Relaxed structures: Ni2GeSi

Films of Ni2GeSi with (001) faces were cut to different thicknesses. Each has the bulk's composition, and bare surfaces. Indices refer to the conventional cell of the ordered crystal (P21/m). The in-plane lattice was held at the bulk's, and all atoms relaxed.

The (001) surface of Ni2GeSi (P21/m), 5.8 Å film, relaxed in PBE:
8
Lattice="5.2922 0 0 0 3.4045 0 0 0 17.7367" pbc="T T F"
Ge 3.565 0.851 6.586
Ni 5.157 2.553 7.332
Ni 2.566 2.553 7.89
Si 1.034 0.851 8.268
Si 4.255 2.553 9.468
Ni 2.723 0.851 9.847
Ni 0.132 0.851 10.405
Ge 1.724 2.553 11.151

The (001) surface of Ni2GeSi (P21/m), 11.5 Å film, relaxed in PBE:
16
Lattice="5.2922 0 0 0 3.4045 0 0 0 23.5021" pbc="T T F"
Ge 3.615 0.851 6.526
Ni 5.223 2.553 7.251
Ni 2.583 2.553 7.844
Si 0.992 0.851 8.331
Si 4.296 2.553 9.334
Ni 2.699 0.851 9.906
Ni 0.001 0.851 10.57
Ge 1.639 2.553 11.238
Ge 3.646 0.851 12.264
Ni 5.285 2.553 12.932
Ni 2.586 2.553 13.596
Si 0.989 0.851 14.169
Si 4.293 2.553 15.171
Ni 2.702 0.851 15.658
Ni 0.062 0.851 16.251
Ge 1.671 2.553 16.976

The (001) surface of Ni2GeSi (P21/m), 17.3 Å film, relaxed in PBE:
24
Lattice="5.2922 0 0 0 3.4045 0 0 0 29.2675" pbc="T T F"
Ge 3.62 0.851 6.53
Ni 5.231 2.553 7.259
Ni 2.593 2.553 7.851
Si 1 0.851 8.339
Si 4.307 2.553 9.338
Ni 2.708 0.851 9.908
Ni 0.009 0.851 10.586
Ge 1.651 2.553 11.235
Ge 3.645 0.851 12.263
Ni 5.291 2.553 12.919
Ni 2.579 2.553 13.598
Si 0.966 0.851 14.178
Si 4.315 2.553 15.09
Ni 2.703 0.851 15.669
Ni 5.283 0.851 16.349
Ge 1.636 2.553 17.004
Ge 3.631 0.851 18.033
Ni 5.273 2.553 18.682
Ni 2.574 2.553 19.36
Si 0.974 0.851 19.93
Si 4.281 2.553 20.929
Ni 2.689 0.851 21.416
Ni 0.05 0.851 22.008
Ge 1.662 2.553 22.737
